Relaxed structures: MoN

The amount of Sb in MoN was varied, by putting it in place of one Mo atom (site 2 of 2) in cells of 32 and 8 atoms. In each cell the atoms and the lattice relaxed.

Sb substituting for Mo (site 2 of 2) in MoN (P63/mmc), 6.25% Sb, relaxed in PBE (VASP):
{"group": "P-3m1", "cell": {"a": 5.752, "c": 11.602}, "sites": [["Mo", "1a", 0, 0, 0], ["Mo", "2c", 0, 0, 0.2448], ["Mo", "3e", 0, 0.5, 0], ["Mo", "3f", 0, 0.5, 0.5], ["Mo", "6i", 0.0022, 0.5011, 0.2447], ["N", "2d", "1/3", "2/3", 0.6314], ["N", "2d", "1/3", "2/3", 0.872], ["N", "6i", 0.1668, 0.3335, 0.126], ["N", "6i", 0.1738, 0.3476, 0.3567], ["Sb", "1b", 0, 0, 0.5]]}

Sb substituting for Mo (site 2 of 2) in MoN (P63/mmc), 25% Sb, relaxed in PBE (VASP):
8
Lattice="1.4604 2.5352 -0.1696 1.4653 -2.538 0 0.7305 0.4217 -12.7214" pbc="T T T"
Mo 3.548 0.588 -12.881
N 2.167 1.483 -11.384
Mo 0.785 0.685 -9.904
N 2.317 1.57 -8.808
Sb 2.451 1.647 -6.521
N 1.122 -0.812 -4.064
Mo 2.654 0.073 -2.968
N 1.272 -0.726 -1.488
